Relaxed structures: LaAlGe

Films of LaAlGe with (110) faces were cut to different thicknesses. Each has the bulk's composition, and bare surfaces. The in-plane lattice was held at the bulk's, and all atoms relaxed.

The (110) surface of LaAlGe (I41md), 4.5 Å film, relaxed in LDA (Quantum ESPRESSO):
9
Lattice="6.0453 0 0 -3.0226 7.3049 0 0 0 16.0244" pbc="T T F"
La 1.327 3.588 6.447
Ge 4.604 2.451 6.627
Al -1.914 4.877 6.771
La 0 0.116 8.012
Al 3.023 1.204 8.012
Ge 0 6.001 8.012
Al 1.914 4.877 9.254
Ge 1.441 2.451 9.398
La -1.327 3.588 9.577

The (110) surface of LaAlGe (I41md), 6.0 Å film, relaxed in LDA (Quantum ESPRESSO):
12
Lattice="6.0453 0 0 -3.0226 7.3049 0 0 0 17.5366" pbc="T T F"
Ge 4.682 2.48 6.627
La 1.479 3.589 6.598
Al -1.782 4.87 6.664
La 0.037 0.04 7.901
Al 3.138 1.221 8.023
Ge 0.003 6.018 8.016
Ge 1.515 2.366 9.521
Al 1.626 4.874 9.514
La -1.475 3.693 9.636
Al -0.27 1.217 10.872
Ge 3.171 6.132 10.91
La -0.032 7.241 10.939

The (110) surface of LaAlGe (I41md), 7.6 Å film, relaxed in LDA (Quantum ESPRESSO):
15
Lattice="6.0453 0 0 -3.0226 7.3049 0 0 0 19.0489" pbc="T T F"
La 1.348 3.615 6.55
Ge 4.611 2.445 6.569
Al -1.891 4.881 6.641
Al 3.019 1.201 7.927
Ge -0.048 6.031 7.935
La 5.995 0.05 8.037
Ge 1.511 2.424 9.524
La 4.534 3.615 9.524
Al 1.511 4.885 9.524
La 3.073 0.05 11.011
Al 0.003 1.201 11.121
Ge 3.071 6.031 11.114
Al -1.131 4.881 12.408
Ge 4.457 2.445 12.48
La 1.674 3.615 12.499
